Relaxed structures: InAlS3

In InAlS3, a fraction x of the S atoms was replaced by Te. Every composition used one cell of 10 atoms with 6 of these sites, and the atoms and the lattice relaxed.

InAlS3 (Cmc21), relaxed in rVV10 (our DFT code):
{"group": "Cmc2_1", "cell": {"a": 3.816, "b": 19.324, "c": 6.223}, "sites": [["Al", "4a", 0, 0.3874, 0.9404], ["In", "4a", 0, 0.1654, 0.9969], ["S", "4a", 0, 0.063, 0.3], ["S", "4a", 0, 0.2819, 0.7618], ["S", "4a", 0, 0.398, 0.2995]]}

InAlS3 (Cmc21), relaxed in r2SCAN+D3(BJ)-ATM (our DFT code):
{"group": "Cmc2_1", "cell": {"a": 3.762, "b": 19.344, "c": 6.139}, "sites": [["Al", "4a", 0, 0.3851, 0.5606], ["In", "4a", 0, 0.1667, 0.5001], ["S", "4a", 0, 0.0658, 0.2014], ["S", "4a", 0, 0.2808, 0.7392], ["S", "4a", 0, 0.3942, 0.2002]]}

InAlS3 (Cmc21), relaxed in PBEsol+D3(BJ) (SIESTA):
{"group": "Cmc2_1", "cell": {"a": 3.748, "b": 18.64, "c": 6.105}, "sites": [["Al", "4a", 0, 0.3871, 0.9404], ["In", "4a", 0, 0.1628, 0.0001], ["S", "4a", 0, 0.0591, 0.2988], ["S", "4a", 0, 0.2793, 0.7555], ["S", "4a", 0, 0.4027, 0.3037]]}

InAlTeS2 (Cm), relaxed in r2SCAN+D3(BJ)-ATM (our DFT code):
{"group": "Cm", "cell": {"a": 20.614, "b": 3.919, "c": 6.344, "beta": 90.37}, "sites": [["Al", "2a", 0.1064, 0.5, 0.4306], ["Al", "2a", 0.3758, 0, 0.962], ["In", "2a", 0.1668, 0, 0.9688], ["In", "2a", 0.3395, 0.5, 0.5183], ["S", "2a", 0.0656, 0, 0.2924], ["S", "2a", 0.1082, 0.5, 0.7855], ["S", "2a", 0.2828, 0, 0.7616], ["S", "2a", 0.3879, 0, 0.3091], ["Te", "2a", 0.2216, 0.5, 0.2543], ["Te", "2a", 0.4453, 0.5, 0.8144]]}

InAlTe2S (Cm), relaxed in rVV10 (our DFT code):
{"group": "Cm", "cell": {"a": 21.158, "b": 4.135, "c": 6.897, "beta": 92.13}, "sites": [["Al", "2a", 0.1272, 0.5, 0.4263], ["Al", "2a", 0.3933, 0, 0.9351], ["In", "2a", 0.1646, 0, 0.0098], ["In", "2a", 0.3256, 0.5, 0.4852], ["S", "2a", 0.2187, 0.5, 0.2573], ["S", "2a", 0.4316, 0.5, 0.822], ["Te", "2a", 0.0599, 0, 0.2871], ["Te", "2a", 0.0974, 0.5, 0.7912], ["Te", "2a", 0.2774, 0, 0.7605], ["Te", "2a", 0.4043, 0, 0.3225]]}

InAlTe2S (Cm), relaxed in r2SCAN+D3(BJ)-ATM (our DFT code):
{"group": "Cm", "cell": {"a": 21.237, "b": 4.073, "c": 6.775, "beta": 94.07}, "sites": [["Al", "2a", 0.1305, 0.5, 0.4199], ["Al", "2a", 0.3872, 0, 0.9402], ["In", "2a", 0.167, 0, 0.0127], ["In", "2a", 0.3286, 0.5, 0.5006], ["S", "2a", 0.2208, 0.5, 0.2564], ["S", "2a", 0.4246, 0.5, 0.8252], ["Te", "2a", 0.064, 0, 0.2759], ["Te", "2a", 0.102, 0.5, 0.7842], ["Te", "2a", 0.274, 0, 0.7545], ["Te", "2a", 0.4014, 0, 0.3274]]}

InAlTe2S (Cm), relaxed in PBEsol+D3(BJ) (SIESTA):
{"group": "Cm", "cell": {"a": 20.142, "b": 4.047, "c": 6.716, "beta": 97.52}, "sites": [["Al", "2a", 0.1126, 0.5, 0.0455], ["Al", "2a", 0.3675, 0, 0.5799], ["In", "2a", 0.1654, 0, 0.4897], ["In", "2a", 0.3374, 0.5, 0.9945], ["S", "2a", 0.0694, 0, 0.1585], ["S", "2a", 0.2765, 0, 0.7558], ["Te", "2a", 0.0883, 0.5, 0.6518], ["Te", "2a", 0.2322, 0.5, 0.2613], ["Te", "2a", 0.4097, 0, 0.2305], ["Te", "2a", 0.441, 0.5, 0.7353]]}

In2Al2Te5S (Cm), relaxed in rVV10 (our DFT code):
{"group": "Cm", "cell": {"a": 21.893, "b": 4.178, "c": 7.007, "beta": 94.47}, "sites": [["Al", "2a", 0.1139, 0.5, 0.5333], ["Al", "2a", 0.3806, 0, 0.094], ["In", "2a", 0.1575, 0, 0.9685], ["In", "2a", 0.3393, 0.5, 0.5185], ["S", "2a", 0.0748, 0, 0.6458], ["Te", "2a", 0.0888, 0.5, 0.1548], ["Te", "2a", 0.2218, 0.5, 0.7436], ["Te", "2a", 0.2741, 0, 0.2576], ["Te", "2a", 0.407, 0, 0.7363], ["Te", "2a", 0.4421, 0.5, 0.2504]]}

In2Al2Te5S (Cm), relaxed in r2SCAN+D3(BJ)-ATM (our DFT code):
{"group": "Cm", "cell": {"a": 22.006, "b": 4.112, "c": 6.893, "beta": 94.25}, "sites": [["Al", "2a", 0.1216, 0.5, 0.9049], ["Al", "2a", 0.3833, 0, 0.4642], ["In", "2a", 0.163, 0, 0.4858], ["In", "2a", 0.3405, 0.5, 0.0333], ["S", "2a", 0.4214, 0.5, 0.3519], ["Te", "2a", 0.0614, 0, 0.75], ["Te", "2a", 0.0985, 0.5, 0.2661], ["Te", "2a", 0.2264, 0.5, 0.7427], ["Te", "2a", 0.2776, 0, 0.2552], ["Te", "2a", 0.4063, 0, 0.8429]]}

InAlTe3 (Cmc21), relaxed in rVV10 (our DFT code):
{"group": "Cmc2_1", "cell": {"a": 4.316, "b": 21.972, "c": 7.089}, "sites": [["Al", "4a", 0, 0.3835, 0.9388], ["In", "4a", 0, 0.1625, 0.0041], ["Te", "4a", 0, 0.058, 0.2973], ["Te", "4a", 0, 0.2772, 0.753], ["Te", "4a", 0, 0.4028, 0.3054]]}

InAlTe3 (Cmc21), relaxed in r2SCAN+D3(BJ)-ATM (our DFT code):
{"group": "Cmc2_1", "cell": {"a": 4.231, "b": 22.104, "c": 6.979}, "sites": [["Al", "4a", 0, 0.3802, 0.9376], ["In", "4a", 0, 0.1642, 0.0074], ["Te", "4a", 0, 0.0624, 0.2968], ["Te", "4a", 0, 0.2761, 0.7518], ["Te", "4a", 0, 0.3981, 0.3049]]}

InAlTe3 (Cmc21), relaxed in PBEsol+D3(BJ) (SIESTA):
{"group": "Cmc2_1", "cell": {"a": 4.204, "b": 21.019, "c": 6.881}, "sites": [["Al", "4a", 0, 0.3815, 0.9386], ["In", "4a", 0, 0.1603, 0.0085], ["Te", "4a", 0, 0.055, 0.3003], ["Te", "4a", 0, 0.2731, 0.7425], ["Te", "4a", 0, 0.4064, 0.3086]]}
